Relaxed structures: CeCu2Ge2

Biaxial strain was applied to CeCu2Ge2 in the (001) plane. Positive strain is tensile. Indices refer to the conventional cell of the ordered crystal (I4/mmm). The atoms and the rest of the lattice relaxed, so that the only stress is the imposed one.

CeCu2Ge2 (I4/mmm), +0.75% biaxial strain in the (001) plane, spin-polarized, relaxed in PBE:
{"group": "I4/mmm", "cell": {"a": 4.196, "c": 10.136}, "sites": [["Ce", "2a", 0, 0, 0], ["Cu", "4d", 0, 0.5, 0.25], ["Ge", "4e", 0, 0, 0.3767]]}

CeCu2Ge2 (I4/mmm), +1.5% biaxial strain in the (001) plane, spin-polarized, relaxed in PBE:
{"group": "I4/mmm", "cell": {"a": 4.227, "c": 10.057}, "sites": [["Ce", "2a", 0, 0, 0], ["Cu", "4d", 0, 0.5, 0.25], ["Ge", "4e", 0, 0, 0.3758]]}

CeCu2Ge2 (I4/mmm), +2.25% biaxial strain in the (001) plane, spin-polarized, relaxed in PBE:
{"group": "I4/mmm", "cell": {"a": 4.258, "c": 9.98}, "sites": [["Ce", "2a", 0, 0, 0], ["Cu", "4d", 0, 0.5, 0.25], ["Ge", "4e", 0, 0, 0.375]]}

CeCu2Ge2 (I4/mmm), +2.25% biaxial strain in the (001) plane, other dimensions held, spin-polarized, relaxed in PBE:
{"group": "I4/mmm", "cell": {"a": 4.258, "c": 10.213}, "sites": [["Ce", "2a", 0, 0, 0], ["Cu", "4d", 0, 0.5, 0.25], ["Ge", "4e", 0, 0, 0.3759]]}
